Computed properties of V6PN2 (P-31c)

V6PN2 was modelled from V6PN2 (P312; itself made from V2N by substitution) by rearranging the N and P atoms into a pattern of space group P-31c.

Structure relaxed by LDA in the program Quantum ESPRESSO. Also run on that structure: MS2 (VASP). Relaxed separately: the machine-learned potential PET-OMat-S.

Computing times, on virtual CPUs of a shared server
Method | k-points | One run
LDA (Quantum ESPRESSO) | 8×8×4 | 3.7 min on 8 CPUs
MS2 (VASP) | 8×8×4 | not given
PET-OMat-S | n/a | under 1 s on 1 CPU
One run is the wall time to compute the 18-atom cell from scratch, at fixed geometry with those k-points, plus any analysis of its bands, orbitals and charges, which differs between methods.

The density of states is a broadened average over interpolated bands, and can be 20% or more from the value at the Fermi level itself. The formation energy's elemental references include orthorhombic P.

The crystal is trigonal (P-31c). Its primitive cell in POSCAR format:
V6PN2
1.0
5.0904 0 0
-2.5452 4.4084 0
0 0 8.9719
N P V
4 2 12
Direct
0 0 0
0 0 0.5
0.6667 0.3333 0.25
0.3333 0.6667 0.75
0.6667 0.3333 0.75
0.3333 0.6667 0.25
0.6915 0.0368 0.3826
0.6547 0.9632 0.8826
0.6915 0.6547 0.1174
0.6547 0.6915 0.6174
0.9632 0.3085 0.1174
0.0368 0.3453 0.6174
0.9632 0.6547 0.3826
0.0368 0.6915 0.8826
0.3453 0.3085 0.3826
0.3085 0.3453 0.8826
0.3453 0.0368 0.1174
0.3085 0.9632 0.6174

Property | LDA | PET-OMat-S | MS2
Formation energy (eV/atom) | −0.872 | −0.703 | n/a
Volume per atom (Å³) | 11.19 | 11.84 | n/a
Bulk modulus (GPa) | n/a | 223 | n/a
Density of states within 0.4 eV of E_F (states/eV per atom) | 0.73 | n/a | 0.67

It has no band gap in LDA, and the states at the Fermi level are mainly V d.

At 0 K, PET-OMat-S finds no imaginary vibration in a supercell of 72 atoms. In LDA another ordering, of space group P-31m, lies 33 meV/atom lower.